Relaxed structures from a DFT study of S on O's site in Sc2O3 (Ia-3)

They can include metastable forms and reference structures, such as a clean host or a free molecule. Learned potentials proposed many of the starting structures, and made any amorphous part.

A periodic cell (O47SSc32), relaxed in r2SCAN:
80
Lattice="0 0 -9.8336 0 9.8336 0 9.8336 0 0" pbc="T T T"
Sc 7.334 2.093 -9.806
Sc 2.456 2.817 -9.815
Sc 9.825 4.973 -9.791
Sc 7.36 7.029 -9.829
Sc 0.001 9.829 -9.828
O 3.54 1.284 -8.922
O 6.292 3.624 -8.879
O 1.395 6.218 -8.897
O 8.443 8.537 -8.918
O 8.89 1.395 -8.553
O 3.994 8.412 -8.574
O 6.199 0.922 -8.46
O 0.914 3.533 -8.545
O 5.855 6.289 -8.539
O 1.297 8.873 -8.455
O 3.623 3.974 -8.433
O 8.535 5.863 -8.415
Sc 4.936 2.459 -7.755
Sc 0.004 7.358 -7.747
Sc 2.109 4.933 -7.383
Sc 7.03 4.897 -7.357
Sc 2.845 9.803 -7.418
Sc 7.697 9.817 -7.406
Sc 0.012 2.433 -7.022
Sc 4.916 7.357 -7.032
O 1.336 0.917 -6.421
O 4.078 1.331 -6.272
O 8.56 3.954 -6.27
O 3.638 5.842 -6.311
O 8.839 8.362 -6.267
O 6.198 8.868 -6.325
O 5.867 3.502 -6.195
O 0.934 6.315 -6.198
O 8.42 1.233 -5.911
O 1.442 3.651 -5.912
O 6.316 6.189 -5.859
O 3.526 8.523 -5.868
Sc 2.647 2.186 -5.1
Sc 0.008 9.672 -5.096
Sc 7.403 2.787 -4.885
Sc 0.017 4.885 -4.882
Sc 4.945 4.916 -4.91
Sc 2.473 7.001 -4.92
Sc 7.362 7.706 -4.92
Sc 4.933 9.8 -4.917
O 6.328 1.273 -3.976
O 3.559 3.638 -4.005
O 8.451 6.215 -3.988
O 1.41 8.527 -3.993
S 0.78 1.635 -3.74
O 3.652 0.933 -3.569
O 3.986 6.3 -3.623
O 5.865 8.422 -3.628
O 8.558 8.887 -3.574
O 8.823 3.605 -3.524
O 6.196 3.975 -3.515
O 1.296 5.842 -3.517
Sc 4.92 2.445 -2.817
Sc 0.002 7.38 -2.821
Sc 2.809 4.9 -2.459
Sc 7.699 4.962 -2.456
Sc 2.134 9.814 -2.455
Sc 7.055 9.832 -2.472
Sc 4.916 7.368 -2.11
Sc 9.727 2.588 -1.835
O 6.177 5.866 -1.382
O 3.636 8.891 -1.405
O 8.505 0.951 -1.339
O 5.842 1.387 -1.298
O 3.968 3.514 -1.296
O 1.281 4.046 -1.321
O 8.882 6.346 -1.284
O 0.948 8.451 -1.305
O 1.376 1.305 -0.894
O 3.513 6.198 -0.942
O 6.318 8.544 -0.95
O 8.353 3.712 -0.832
Sc 4.907 4.916 0
Sc 2.458 7.722 -0.016
Sc 4.919 9.827 -0.026

A periodic cell (O47SSc32, charge +2), relaxed in r2SCAN:
80
Lattice="0 0 -9.8336 0 9.8336 0 9.8336 0 0" pbc="T T T"
Sc 7.321 2.077 -9.809
Sc 2.507 2.819 -9.81
Sc 4.92 4.914 -9.829
Sc 0.011 4.982 -9.789
Sc 7.366 7.035 -9.815
Sc 2.475 7.7 -9.826
Sc 9.825 9.77 -9.801
O 3.543 1.281 -8.911
O 6.308 3.617 -8.889
O 1.402 6.216 -8.89
O 8.442 8.526 -8.898
O 8.899 1.385 -8.567
O 0.934 3.521 -8.569
O 3.991 8.417 -8.564
O 6.199 0.912 -8.462
O 5.868 6.288 -8.547
O 3.644 3.973 -8.441
O 8.551 5.854 -8.414
O 1.293 8.87 -8.433
Sc 4.942 2.449 -7.761
Sc 0.003 7.359 -7.741
Sc 2.151 4.949 -7.405
Sc 7.046 4.895 -7.374
Sc 2.826 9.808 -7.4
Sc 7.678 9.795 -7.405
Sc 0.017 2.434 -7.053
Sc 4.924 7.357 -7.04
O 1.336 0.93 -6.333
O 4.067 1.349 -6.261
O 8.558 3.934 -6.257
O 3.651 5.851 -6.288
O 6.19 8.866 -6.294
O 5.85 3.502 -6.207
O 0.961 6.345 -6.2
O 8.837 8.352 -6.24
O 8.41 1.212 -5.927
O 1.454 3.684 -5.945
O 6.335 6.182 -5.872
O 3.52 8.53 -5.873
Sc 2.66 2.243 -5.119
Sc 9.799 9.668 -5.081
Sc 7.311 2.715 -4.996
Sc 0.059 4.978 -4.991
Sc 4.975 4.945 -4.904
Sc 2.497 7.04 -4.904
Sc 7.346 7.675 -4.903
Sc 4.894 9.784 -4.911
O 6.267 1.248 -3.985
O 3.608 3.661 -4.003
O 8.456 6.104 -3.962
O 1.398 8.629 -3.967
S 0.507 1.984 -3.851
O 9.162 3.187 -3.666
O 3.492 0.997 -3.584
O 3.997 6.309 -3.621
O 5.851 8.419 -3.624
O 8.548 8.848 -3.567
O 6.336 3.917 -3.539
O 1.301 5.87 -3.537
Sc 4.923 2.446 -2.814
Sc 0.006 7.371 -2.8
Sc 2.814 4.91 -2.459
Sc 7.042 9.812 -2.467
Sc 7.682 4.969 -2.386
Sc 2.16 9.786 -2.388
Sc 4.923 7.367 -2.107
Sc 9.807 2.493 -1.639
O 6.204 5.852 -1.4
O 3.633 8.889 -1.414
O 8.519 0.907 -1.33
O 5.84 1.369 -1.305
O 3.993 3.524 -1.302
O 1.303 4.031 -1.321
O 8.884 6.342 -1.272
O 0.962 8.415 -1.282
O 1.424 1.254 -0.907
O 8.371 3.688 -0.888
O 3.534 6.196 -0.943
O 6.311 8.533 -0.945
Sc 4.923 9.816 -0.01

A periodic cell (O47SSc32, charge +4), relaxed in r2SCAN:
80
Lattice="0 0 -9.8336 0 9.8336 0 9.8336 0 0" pbc="T T T"
Sc 0.008 0.023 -9.788
Sc 4.964 0.01 -9.829
Sc 7.372 2.115 -9.776
Sc 4.922 4.931 -9.821
Sc 2.489 7.692 -9.776
O 3.559 1.332 -8.982
O 6.321 3.647 -8.888
O 1.38 6.2 -8.89
O 8.435 8.55 -8.919
O 0.955 3.521 -8.538
O 8.519 5.796 -8.469
O 5.848 6.326 -8.525
O 4 8.472 -8.543
O 6.216 0.942 -8.431
O 8.885 1.374 -8.405
O 3.62 3.998 -8.434
O 1.264 8.912 -8.194
Sc 4.963 2.518 -7.762
Sc 9.749 7.267 -7.836
Sc 2.955 0.102 -7.499
Sc 7.025 4.912 -7.369
Sc 2.151 4.969 -7.388
Sc 7.697 9.768 -7.414
Sc 0.067 2.536 -7.029
Sc 4.908 7.368 -7.04
O 1.411 1.058 -6.302
O 4.081 1.413 -6.253
O 8.543 3.931 -6.277
O 3.662 5.864 -6.275
O 8.861 8.401 -6.274
O 6.14 8.913 -6.294
O 5.858 3.546 -6.185
O 0.968 6.535 -6.16
O 6.341 6.227 -5.853
O 3.309 8.597 -5.858
O 1.412 3.739 -5.849
Sc 0.925 8.986 -5.771
O 8.469 1.195 -5.53
Sc 2.673 2.258 -5.1
Sc 7.335 7.733 -4.961
Sc 4.978 4.949 -4.889
Sc 9.822 4.989 -4.923
Sc 4.873 9.821 -4.887
Sc 7.305 2.881 -4.85
Sc 2.585 6.908 -4.816
S 9.319 0.562 -4.313
O 6.204 1.32 -3.964
O 3.564 3.688 -3.978
O 8.47 6.328 -3.93
O 1.467 8.489 -3.868
O 3.417 1.027 -3.592
O 8.946 3.577 -3.623
O 4.047 6.29 -3.57
O 5.881 8.47 -3.612
O 8.529 9.169 -3.631
O 6.23 3.996 -3.487
O 1.298 5.848 -3.49
Sc 4.876 2.498 -2.789
Sc 0.075 7.325 -2.741
Sc 6.932 0.077 -2.387
Sc 2.814 4.918 -2.408
Sc 7.736 4.973 -2.436
Sc 2.206 9.735 -2.359
Sc 9.71 2.518 -2.051
Sc 4.958 7.366 -2.08
O 1.262 3.969 -1.397
O 6.221 5.864 -1.371
O 3.667 8.889 -1.373
O 8.518 0.926 -1.307
O 5.839 1.431 -1.268
O 3.964 3.553 -1.279
O 8.916 6.315 -1.267
O 0.964 8.435 -1.181
O 1.36 1.303 -1.106
O 8.436 3.621 -0.934
O 3.528 6.225 -0.908
O 6.325 8.562 -0.933
Sc 2.457 2.826 -0.035
Sc 0.008 4.901 -0.008
Sc 7.357 7.018 -0.004

A periodic cell (O47SSc32, charge +1, atomic moments summing to 0.8 μB), relaxed in r2SCAN:
80
Lattice="0 0 -9.8336 0 9.8336 0 9.8336 0 0" pbc="T T T"
Sc 7.321 2.083 -9.804
Sc 2.479 2.827 -9.812
Sc 0.003 4.982 -9.785
Sc 7.361 7.026 -9.829
Sc 9.822 9.803 -9.816
O 3.534 1.285 -8.922
O 6.298 3.62 -8.881
O 1.4 6.22 -8.89
O 8.44 8.533 -8.911
O 8.889 1.39 -8.553
O 0.923 3.53 -8.551
O 3.989 8.416 -8.575
O 6.194 0.916 -8.462
O 5.859 6.29 -8.547
O 3.632 3.977 -8.437
O 8.542 5.863 -8.414
O 1.29 8.875 -8.448
Sc 4.938 2.459 -7.76
Sc 0.002 7.358 -7.741
Sc 2.129 4.944 -7.391
Sc 7.036 4.9 -7.365
Sc 2.835 9.804 -7.416
Sc 7.683 9.807 -7.409
Sc 0.014 2.436 -7.035
Sc 4.918 7.357 -7.04
O 1.336 0.923 -6.385
O 4.075 1.337 -6.273
O 8.562 3.948 -6.27
O 3.641 5.851 -6.299
O 8.834 8.36 -6.256
O 6.192 8.87 -6.31
O 5.864 3.502 -6.198
O 0.941 6.326 -6.193
O 8.417 1.224 -5.913
O 1.448 3.664 -5.926
O 6.32 6.187 -5.867
O 3.519 8.528 -5.872
Sc 2.663 2.222 -5.127
Sc 9.816 9.669 -5.1
Sc 7.375 2.759 -4.927
Sc 0.037 4.917 -4.921
Sc 4.957 4.932 -4.906
Sc 2.483 7.022 -4.914
Sc 7.348 7.69 -4.912
Sc 4.914 9.789 -4.919
O 6.289 1.267 -3.982
O 3.577 3.65 -4.006
O 8.45 6.167 -3.978
O 1.402 8.594 -3.982
S 0.677 1.79 -3.79
O 3.56 0.968 -3.585
O 3.988 6.307 -3.622
O 5.855 8.424 -3.626
O 8.551 8.875 -3.575
O 8.92 3.48 -3.549
O 6.247 3.955 -3.524
O 1.297 5.867 -3.522
Sc 4.916 2.454 -2.817
Sc 9.832 7.379 -2.811
Sc 2.81 4.909 -2.458
Sc 7.043 9.828 -2.472
Sc 7.709 4.939 -2.432
Sc 2.144 9.804 -2.412
Sc 4.922 7.361 -2.11
Sc 9.752 2.555 -1.732
O 6.202 5.849 -1.4
O 3.626 8.896 -1.417
O 8.503 0.932 -1.331
O 5.834 1.38 -1.304
O 3.977 3.521 -1.3
O 1.292 4.047 -1.315
O 8.886 6.339 -1.283
O 0.948 8.44 -1.294
O 6.31 8.538 -0.95
O 1.389 1.29 -0.916
O 3.526 6.201 -0.942
O 8.359 3.705 -0.832
Sc 4.918 4.917 -0.002
Sc 2.463 7.713 -0.006
Sc 4.918 9.823 -0.02

A periodic cell (O47SSc32, charge +3, atomic moments summing to 0.8 μB), relaxed in r2SCAN:
80
Lattice="0 0 -9.8336 0 9.8336 0 9.8336 0 0" pbc="T T T"
Sc 7.328 2.078 -9.81
Sc 2.506 2.817 -9.822
Sc 4.914 4.919 -9.82
Sc 0.013 4.979 -9.793
Sc 7.362 7.041 -9.806
Sc 2.476 7.707 -9.812
Sc 9.831 9.778 -9.812
O 3.523 1.28 -8.91
O 6.318 3.621 -8.9
O 1.399 6.222 -8.89
O 8.45 8.534 -8.906
O 8.906 1.387 -8.566
O 0.935 3.518 -8.567
O 6.205 0.917 -8.459
O 5.861 6.296 -8.541
O 3.98 8.436 -8.541
O 3.638 3.972 -8.445
O 8.552 5.846 -8.415
O 1.284 8.919 -8.39
Sc 4.941 2.453 -7.78
Sc 9.832 7.358 -7.755
Sc 7.039 4.901 -7.381
Sc 2.154 4.951 -7.409
Sc 2.843 9.802 -7.386
Sc 7.676 9.788 -7.408
Sc 9.824 2.46 -7.06
Sc 4.92 7.355 -7.033
O 4.081 1.343 -6.274
O 8.547 3.928 -6.254
O 3.649 5.846 -6.28
O 6.186 8.864 -6.288
O 1.318 0.953 -6.185
O 5.826 3.507 -6.215
O 0.967 6.36 -6.209
O 8.804 8.309 -6.249
O 8.418 1.201 -5.913
O 1.444 3.684 -5.932
O 6.33 6.179 -5.871
O 3.517 8.533 -5.862
Sc 2.757 2.293 -5.119
Sc 9.748 9.569 -5.063
Sc 7.269 2.704 -5.024
Sc 0.053 5.018 -5.015
Sc 4.979 4.96 -4.894
Sc 2.504 7.036 -4.898
Sc 7.321 7.659 -4.892
Sc 4.901 9.778 -4.904
O 6.266 1.246 -3.979
S 0.515 1.963 -4.014
O 3.625 3.682 -3.974
O 8.451 6.096 -3.951
O 1.389 8.613 -3.956
O 9.234 3.121 -3.739
O 3.497 1.013 -3.589
O 3.997 6.317 -3.612
O 5.847 8.419 -3.614
O 8.541 8.828 -3.551
O 6.356 3.908 -3.543
O 1.294 5.861 -3.542
Sc 4.938 2.452 -2.791
Sc 0.009 7.353 -2.774
Sc 7.035 9.808 -2.458
Sc 2.815 4.929 -2.447
Sc 7.659 4.992 -2.379
Sc 2.19 9.758 -2.399
Sc 4.921 7.372 -2.095
Sc 9.802 2.501 -1.683
O 8.537 0.917 -1.354
O 6.194 5.86 -1.391
O 3.643 8.887 -1.398
O 5.848 1.37 -1.295
O 3.992 3.533 -1.294
O 1.293 4.021 -1.342
O 8.878 6.337 -1.261
O 0.971 8.411 -1.265
O 1.42 1.269 -0.99
O 8.39 3.672 -0.925
O 3.528 6.206 -0.928
O 6.31 8.539 -0.935
Sc 4.927 9.822 -0.001

A periodic cell (O47SSc32, charge +6), relaxed in r2SCAN:
80
Lattice="0 0 -9.8336 0 9.8336 0 9.8336 0 0" pbc="T T T"
Sc 2.49 2.858 -9.825
Sc 0.01 4.933 -9.763
Sc 4.921 4.95 -9.812
Sc 2.512 7.691 -9.789
Sc 7.305 2.22 -9.708
Sc 0.166 9.822 -9.634
O 3.54 1.332 -8.987
O 8.464 8.561 -8.992
O 6.315 3.667 -8.86
O 1.383 6.229 -8.858
O 3.996 8.485 -8.55
O 8.853 1.357 -8.452
O 0.965 3.521 -8.518
O 5.859 6.327 -8.521
O 6.186 0.971 -8.429
O 3.627 4.012 -8.421
O 8.515 5.81 -8.426
O 1.26 8.933 -8.186
Sc 9.742 7.268 -7.819
Sc 4.936 2.529 -7.722
Sc 2.956 0.111 -7.486
Sc 7.631 9.696 -7.515
Sc 2.162 4.981 -7.371
Sc 7.032 4.908 -7.324
Sc 4.893 7.353 -7.055
Sc 0.097 2.536 -7.032
O 1.357 1.025 -6.25
O 4.033 1.42 -6.253
O 8.531 3.836 -6.27
O 3.664 5.859 -6.261
O 8.833 8.466 -6.291
O 6.117 8.903 -6.321
O 5.875 3.522 -6.163
O 0.954 6.591 -6.147
O 1.406 3.745 -5.857
O 6.344 6.217 -5.852
O 3.256 8.599 -5.876
Sc 0.896 8.97 -5.762
Sc 2.637 2.263 -5.084
O 8.688 1.104 -4.977
Sc 7.329 7.719 -4.984
Sc 4.983 4.93 -4.888
Sc 9.815 5.008 -4.945
Sc 4.802 9.809 -4.933
Sc 7.309 2.852 -4.796
Sc 2.591 6.902 -4.806
O 6.11 1.292 -4.028
O 3.566 3.68 -3.971
O 8.465 6.325 -3.928
O 1.44 8.484 -3.88
S 9.236 0.56 -3.685
O 5.827 8.446 -3.658
O 3.372 1.034 -3.575
O 9.006 3.647 -3.628
O 4.067 6.287 -3.572
O 6.249 3.96 -3.477
O 1.322 5.811 -3.506
O 8.603 8.988 -3.519
Sc 4.86 2.495 -2.791
Sc 0.102 7.262 -2.713
O 8.524 1.213 -2.48
Sc 6.738 9.832 -2.494
Sc 2.883 4.944 -2.415
Sc 7.734 4.974 -2.445
Sc 2.159 9.75 -2.365
Sc 4.941 7.352 -2.073
Sc 0.088 2.815 -2.05
O 6.222 5.855 -1.373
O 3.659 8.918 -1.392
O 5.955 1.427 -1.276
O 3.996 3.542 -1.264
O 1.361 4.123 -1.3
O 8.913 6.279 -1.245
O 0.947 8.458 -1.163
O 1.242 1.349 -1.083
O 6.318 8.564 -0.95
O 8.501 3.566 -0.905
O 3.55 6.241 -0.898
Sc 4.943 0.025 -0.001
Sc 7.348 7.005 -0.019

A periodic cell (O47SSc32, charge +5, atomic moments summing to 0.8 μB), relaxed in r2SCAN:
80
Lattice="0 0 -9.8336 0 9.8336 0 9.8336 0 0" pbc="T T T"
Sc 0.015 0.024 -9.797
Sc 4.95 0.01 -9.829
Sc 7.368 2.114 -9.77
Sc 0.011 4.908 -9.827
Sc 4.927 4.93 -9.818
Sc 2.497 7.688 -9.775
O 3.555 1.335 -8.979
O 6.322 3.639 -8.888
O 1.379 6.204 -8.887
O 8.441 8.543 -8.932
O 0.961 3.517 -8.54
O 8.517 5.793 -8.462
O 5.85 6.324 -8.525
O 3.996 8.481 -8.539
O 6.21 0.937 -8.437
O 8.882 1.361 -8.4
O 3.624 4 -8.437
O 1.265 8.916 -8.188
Sc 4.96 2.517 -7.761
Sc 9.743 7.262 -7.844
Sc 2.955 0.108 -7.502
Sc 7.68 9.74 -7.452
Sc 7.023 4.903 -7.374
Sc 2.16 4.971 -7.391
Sc 4.902 7.364 -7.05
Sc 0.075 2.546 -7.045
O 4.068 1.411 -6.252
O 8.543 3.915 -6.272
O 3.659 5.868 -6.27
O 8.871 8.422 -6.266
O 6.138 8.902 -6.298
O 1.367 1.033 -6.241
O 5.848 3.548 -6.186
O 0.972 6.546 -6.16
O 1.416 3.737 -5.859
O 6.34 6.22 -5.86
O 3.294 8.596 -5.856
Sc 0.975 8.915 -5.851
O 8.482 1.169 -5.492
Sc 2.67 2.257 -5.09
Sc 7.32 7.71 -4.973
Sc 4.968 4.95 -4.893
Sc 9.83 4.98 -4.926
Sc 4.879 9.824 -4.887
Sc 7.275 2.91 -4.847
Sc 2.597 6.906 -4.811
S 9.246 0.599 -4.291
O 6.222 1.327 -3.967
O 3.563 3.689 -3.977
O 8.484 6.333 -3.926
O 1.399 8.531 -3.902
O 8.525 9.23 -3.675
O 3.431 1.023 -3.59
O 8.963 3.53 -3.623
O 4.053 6.295 -3.567
O 5.899 8.473 -3.61
O 6.234 4.007 -3.49
O 1.312 5.845 -3.492
Sc 4.869 2.501 -2.79
Sc 0.105 7.291 -2.724
Sc 6.9 0.083 -2.355
Sc 2.829 4.918 -2.403
Sc 7.737 4.977 -2.428
Sc 2.209 9.735 -2.364
Sc 4.967 7.366 -2.079
Sc 9.735 2.563 -2.003
O 1.273 3.993 -1.383
O 6.228 5.861 -1.373
O 3.666 8.884 -1.379
O 8.525 0.93 -1.339
O 5.832 1.432 -1.269
O 3.973 3.554 -1.279
O 8.92 6.311 -1.261
O 0.972 8.434 -1.183
O 1.367 1.304 -1.11
O 8.435 3.631 -0.917
O 3.537 6.225 -0.906
O 6.32 8.562 -0.921
Sc 2.467 2.831 -0.038
Sc 7.354 7.012 -0.006

A periodic cell (O95SSc64), relaxed in r2SCAN:
160
Lattice="-9.8336 -9.8336 0 -9.8336 0 -9.8336 0 -9.8336 -9.8336" pbc="T T T"
O -11.218 -11.114 -18.765
O -13.826 -13.349 -18.378
O -16.049 -15.689 -18.282
Sc -11.97 -9.84 -17.251
Sc -12.657 -14.742 -17.209
Sc -14.764 -12.28 -16.862
Sc -9.814 -7.396 -16.866
O -8.494 -8.915 -16.258
O -16.039 -13.8 -16.152
O -13.48 -10.765 -16.152
O -15.588 -18.332 -16.11
O -10.83 -11.299 -16.101
O -13.824 -16.139 -16.047
O -18.214 -16.014 -15.763
O -11.243 -8.595 -15.754
O -13.362 -13.456 -15.697
Sc -17.019 -17.479 -14.934
Sc -9.822 -9.985 -14.926
Sc -12.293 -16.853 -14.758
Sc -14.735 -14.73 -14.753
Sc -9.838 -14.741 -14.758
Sc -17.211 -12.648 -14.755
Sc -12.319 -11.947 -14.753
Sc -9.808 -4.955 -14.713
O -13.342 -18.383 -13.819
O -16.1 -16.024 -13.837
O -11.232 -13.459 -13.819
O -8.422 -11.134 -13.824
O -13.351 -8.549 -13.81
S -9.046 -8.193 -13.575
O -10.765 -16.141 -13.473
O -15.687 -13.357 -13.461
O -13.814 -11.224 -13.465
O -13.45 -15.688 -13.363
O -8.548 -13.811 -13.362
O -11.113 -10.778 -13.408
O -6.174 -8.9 -13.404
O -10.855 -6.218 -13.352
O -18.368 -13.821 -13.35
Sc -14.74 -17.216 -12.653
Sc -9.834 -12.284 -12.652
Sc -16.856 -14.765 -12.291
Sc -11.934 -14.749 -12.301
Sc -12.616 -9.828 -12.306
Sc -7.701 -9.842 -12.283
Sc -2.803 -9.834 -12.298
Sc -11.973 -4.862 -12.288
Sc -9.829 -17.206 -11.954
Sc -14.74 -12.299 -11.947
Sc -4.924 -12.284 -11.945
Sc -9.938 -7.242 -11.666
O -11.118 -18.724 -11.242
O -8.543 -15.688 -11.24
O -13.456 -13.82 -11.23
O -16.029 -10.78 -11.245
O -6.201 -10.76 -11.229
O -11.163 -8.876 -11.165
O -10.767 -13.349 -11.128
O -18.716 -11.228 -11.134
O -8.893 -11.21 -11.131
O -13.824 -8.445 -11.13
O -3.974 -8.436 -11.13
O -5.862 -6.323 -11.128
O -8.553 -5.781 -11.147
O -10.788 -3.483 -11.116
O -11.226 -16.035 -10.785
O -16.133 -13.474 -10.779
O -6.328 -13.45 -10.777
O -13.338 -11.128 -10.79
O -3.531 -11.109 -10.773
O -8.458 -8.524 -10.717
O -11.311 -6.118 -10.66
Sc -17.196 -11.947 -9.856
Sc -14.74 -9.848 -9.858
Sc -7.379 -16.859 -9.845
Sc -14.739 -14.758 -9.837
Sc -9.833 -14.752 -9.843
Sc -4.935 -14.735 -9.836
Sc -12.286 -12.651 -9.834
Sc -7.384 -11.93 -9.834
Sc -9.84 -9.834 -9.821
Sc -4.921 -9.821 -9.838
Sc -12.339 -7.736 -9.8
Sc -2.45 -7.721 -9.847
Sc -7.373 -7.008 -9.811
Sc -9.843 -4.85 -9.787
Sc -12.312 -2.79 -9.831
O -8.45 -13.447 -8.912
O -11.23 -11.131 -8.889
O -16.13 -8.55 -8.932
O -6.305 -8.536 -8.89
O -13.383 -6.195 -8.889
O -3.513 -6.211 -8.892
O -8.425 -3.621 -8.889
O -8.904 -16.143 -8.567
O -15.663 -11.256 -8.573
O -5.862 -11.219 -8.551
O -0.937 -8.436 -8.568
O -13.798 -13.378 -8.546
O -3.635 -8.893 -8.456
O -10.779 -8.432 -8.536
O -8.909 -6.294 -8.53
O -8.529 -0.951 -8.467
O -11.117 -13.825 -8.437
O -8.55 -10.774 -8.435
O -13.461 -8.908 -8.447
O -6.196 -5.851 -8.434
O -11.137 -3.947 -8.423
Sc -14.739 -7.368 -7.768
Sc -9.823 -2.46 -7.759
Sc -9.836 -12.299 -7.72
Sc -4.907 -7.372 -7.72
Sc -7.725 -14.725 -7.404
Sc -16.813 -9.867 -7.423
Sc -11.933 -9.836 -7.372
Sc -7.028 -9.825 -7.377
Sc -7.722 -4.918 -7.366
Sc -2.785 -4.938 -7.363
Sc -9.84 -7.367 -7.021
Sc -4.899 -2.482 -7.031
O -13.444 -10.797 -6.324
O -8.546 -8.886 -6.317
O -1.261 -5.88 -6.269
O -11.132 -5.844 -6.319
O -6.194 -3.993 -6.312
O -8.905 -13.364 -6.196
O -10.761 -11.22 -6.206
O -5.854 -8.434 -6.206
O -3.948 -6.331 -6.193
O -8.889 -3.509 -6.212
O -6.322 -11.115 -5.856
O -11.227 -8.542 -5.854
O -8.444 -6.197 -5.85
O -3.508 -3.644 -5.857
O -6.294 -1.309 -5.872
Sc -12.273 -11.947 -4.926
Sc -9.829 -9.829 -4.92
Sc -4.92 -9.83 -4.919
Sc -7.377 -7.722 -4.92
Sc -2.424 -7.044 -4.884
Sc -4.904 -4.931 -4.917
Sc -7.357 -2.822 -4.923
Sc -4.892 -0.032 -4.923
O -8.437 -11.123 -3.986
O -6.315 -6.205 -3.984
O -1.374 -3.613 -3.988
O -8.893 -8.439 -3.636
O -5.849 -3.525 -3.631
O -3.963 -1.409 -3.633
O -11.115 -10.766 -3.527
O -6.206 -8.892 -3.529
O -3.647 -5.85 -3.515
Sc -9.827 -12.288 -2.817
Sc -4.919 -7.372 -2.812
Sc -7.722 -9.835 -2.47
Sc -7.025 -4.915 -2.467
O -3.66 -3.95 -1.385
O -5.855 -6.3 -1.293
O -8.434 -8.545 -0.954
Sc -9.825 -9.829 -0.015
